Relaxed structures: Al2AsSb

One point defect at a time was put into Al2AsSb: Al vacancy (site 3 of 6); Al interstitial. The perfect cell has 24 atoms. Its lattice was held, and the atoms relaxed.

Al2AsSb (Pm), relaxed in PBEsol (VASP):
{"group": "Pm", "cell": {"a": 7.251, "b": 4.193, "c": 10.269, "beta": 90.06}, "sites": [["Al", "1a", 0.3358, 0, 0.6849], ["Al", "1a", 0.6671, 0, 0.3161], ["Al", "1a", 0.9854, 0, 0.9903], ["Al", "1b", 0.1669, 0.5, 0.335], ["Al", "1b", 0.5134, 0.5, 0.9959], ["Al", "1b", 0.8312, 0.5, 0.6767], ["As", "1a", 0.6656, 0, 0.0745], ["As", "1a", 0.9973, 0, 0.7494], ["As", "1b", 0.503, 0.5, 0.7563], ["Sb", "1a", 0.3391, 0, 0.4254], ["Sb", "1b", 0.167, 0.5, 0.078], ["Sb", "1b", 0.8282, 0.5, 0.4176]]}

Al2AsSb (Pm), relaxed in mBEEF (VASP):
{"group": "Pm", "cell": {"a": 7.253, "b": 4.19, "c": 10.27, "beta": 90.02}, "sites": [["Al", "1a", 0.3357, 0, 0.6841], ["Al", "1a", 0.6671, 0, 0.3169], ["Al", "1a", 0.9856, 0, 0.9907], ["Al", "1b", 0.1669, 0.5, 0.3347], ["Al", "1b", 0.5133, 0.5, 0.9958], ["Al", "1b", 0.8312, 0.5, 0.6765], ["As", "1a", 0.666, 0, 0.075], ["As", "1a", 0.9973, 0, 0.7502], ["As", "1b", 0.503, 0.5, 0.7564], ["Sb", "1a", 0.3385, 0, 0.4245], ["Sb", "1b", 0.1669, 0.5, 0.078], ["Sb", "1b", 0.8288, 0.5, 0.4173]]}

A neutral Al vacancy (site 3 of 6) in Al2AsSb (Pm), 24-atom cell, relaxed in r2SCAN (VASP):
23
Lattice="-7.2605 4.1953 -0.0025 7.2605 4.1953 0.0025 -0.0035 4.1953 -10.2812" pbc="T T T"
Al -3.485 6.239 -10.262
Al -3.485 10.543 -10.262
Al -0.123 8.391 -10.19
Al 7.102 8.391 -10.164
As -3.607 6.294 -7.782
As 3.653 6.292 -7.78
As -0.009 4.195 -7.674
As -0.023 8.391 -7.718
Al 2.437 8.391 -7.057
Al -4.814 8.391 -7.027
Al -1.231 6.295 -6.933
Al -1.231 10.486 -6.933
Sb 2.438 8.391 -4.373
Sb 2.657 4.195 -4.334
Sb -1.378 6.462 -4.251
Sb 5.882 6.124 -4.249
Al 1.173 2.117 -3.462
Al 1.173 6.274 -3.462
Al -2.417 4.195 -3.263
Sb 1.24 2.089 -0.807
As -2.432 4.195 -0.774
As 4.872 4.195 -0.833
Sb 1.24 6.302 -0.807

A neutral Al vacancy (site 3 of 6) in Al2AsSb (Pm), 24-atom cell, relaxed in PBEsol (VASP):
23
Lattice="-7.251 4.1928 -0.0037 7.251 4.1928 0.0037 -0.0053 4.1928 -10.269" pbc="T T T"
Al -0.123 8.386 -10.179
Al 7.074 8.386 -10.132
As -3.597 6.292 -7.78
As 3.654 6.287 -7.776
As -0.019 8.386 -7.701
As -0.022 4.193 -7.626
Al -4.805 8.386 -7.001
Al 2.44 8.386 -7.047
Al -1.232 6.305 -6.886
Al -1.232 10.466 -6.886
Sb 2.447 8.386 -4.363
Sb 2.732 4.193 -4.297
Sb 5.806 5.982 -4.193
Sb -1.445 6.596 -4.197
Al 1.144 2.134 -3.486
Al 1.144 6.252 -3.486
Al -2.355 4.193 -3.303
As 4.871 4.193 -0.915
Sb 1.241 2.077 -0.82
As -2.425 4.193 -0.801
Sb 1.241 6.308 -0.82
Al -3.466 2.039 -0.001
Al -3.466 6.346 -0.001

A neutral Al vacancy (site 3 of 6) in Al2AsSb (Pm), 24-atom cell, relaxed in mBEEF (VASP):
23
Lattice="-7.2534 4.1901 -0.0014 7.2534 4.1901 0.0014 -0.002 4.1901 -10.2699" pbc="T T T"
Al -3.502 6.244 -10.245
Al -0.109 8.38 -10.191
Al 7.118 8.38 -10.177
Al -3.502 10.517 -10.245
As -3.609 6.286 -7.771
As 3.644 6.284 -7.769
As -0.01 4.19 -7.685
As -0.024 8.38 -7.716
Al -4.811 8.38 -7.017
Al 2.431 8.38 -7.042
Al -1.23 6.285 -6.949
Al -1.23 10.475 -6.949
Sb 2.433 8.38 -4.367
Sb 2.64 4.19 -4.334
Sb 5.92 6.179 -4.271
Sb -1.334 6.391 -4.273
Al 1.195 2.107 -3.438
Al 1.195 6.273 -3.438
Al -2.44 4.19 -3.243
Sb 1.223 2.09 -0.796
As -2.432 4.19 -0.764
As 4.854 4.19 -0.778
Sb 1.223 6.29 -0.796

A neutral Al interstitial in Al2AsSb (Pm), 24-atom cell, relaxed in r2SCAN (VASP):
25
Lattice="-7.2605 4.1953 -0.0025 7.2605 4.1953 0.0025 -0.0035 4.1953 -10.2812" pbc="T T T"
Al -3.528 6.276 -10.211
Al -0.098 8.391 -10.216
Al 7.154 8.391 -10.184
Al -3.528 10.505 -10.211
As -3.626 6.298 -7.756
As 3.635 6.288 -7.753
As -0.033 8.391 -7.772
As 0.012 4.195 -7.719
Al -4.83 8.391 -7.112
Al 2.353 8.391 -7.099
Al -1.196 6.333 -7.035
Al -1.196 10.448 -7.035
Al -2.418 4.195 -5.908
Sb 2.471 4.195 -4.429
Sb 2.391 8.391 -4.362
Sb -1.232 6.325 -4.288
Sb 6.028 6.261 -4.286
Al 1.23 2.151 -3.415
Al 1.23 6.24 -3.415
Al 4.793 4.195 -3.21
Al -2.445 4.195 -3.134
Sb 1.23 2.095 -0.787
Sb 1.23 6.296 -0.787
As -2.432 4.195 -0.686
As 4.837 4.195 -0.742

A neutral Al interstitial in Al2AsSb (Pm), 24-atom cell, relaxed in PBEsol (VASP):
25
Lattice="-7.251 4.1928 -0.0037 7.251 4.1928 0.0037 -0.0053 4.1928 -10.269" pbc="T T T"
Al -3.52 6.265 -10.184
Al -0.094 8.386 -10.243
Al 7.142 8.386 -10.153
Al -3.52 10.506 -10.184
As -0.036 8.386 -7.797
As 0 4.193 -7.685
As -3.614 6.282 -7.724
As 3.637 6.296 -7.72
Al -4.822 8.386 -7.103
Al 2.324 8.386 -7.103
Al -1.18 6.348 -7.025
Al -1.18 10.424 -7.025
Al -2.426 4.193 -5.93
Sb 2.475 4.193 -4.427
Sb 2.38 8.386 -4.374
Sb -1.238 6.313 -4.288
Sb 6.013 6.265 -4.284
Al 1.228 2.151 -3.413
Al 1.228 6.235 -3.413
Al 4.791 4.193 -3.205
Al -2.459 4.193 -3.125
Sb 1.237 2.083 -0.784
Sb 1.237 6.303 -0.784
As -2.44 4.193 -0.673
As 4.834 4.193 -0.737

A neutral Al interstitial in Al2AsSb (Pm), 24-atom cell, relaxed in mBEEF (VASP):
25
Lattice="-7.2534 4.1901 -0.0014 7.2534 4.1901 0.0014 -0.002 4.1901 -10.2699" pbc="T T T"
Al -3.527 6.272 -10.202
Al -0.096 8.38 -10.218
Al 7.148 8.38 -10.165
Al -3.527 10.488 -10.202
As -0.026 8.38 -7.778
As 0.009 4.19 -7.7
As -3.617 6.29 -7.744
As 3.636 6.28 -7.743
Al -4.821 8.38 -7.074
Al 2.349 8.38 -7.083
Al -1.187 6.338 -7.016
Al -1.187 10.423 -7.016
Al -2.415 4.19 -5.939
Sb 2.466 4.19 -4.399
Sb 2.395 8.38 -4.358
Sb -1.233 6.315 -4.283
Sb 6.02 6.255 -4.281
Al 1.224 2.136 -3.414
Al 1.224 6.244 -3.414
Al -2.442 4.19 -3.151
Al 4.799 4.19 -3.208
Sb 1.225 2.087 -0.788
Sb 1.225 6.293 -0.788
As -2.43 4.19 -0.699
As 4.832 4.19 -0.739
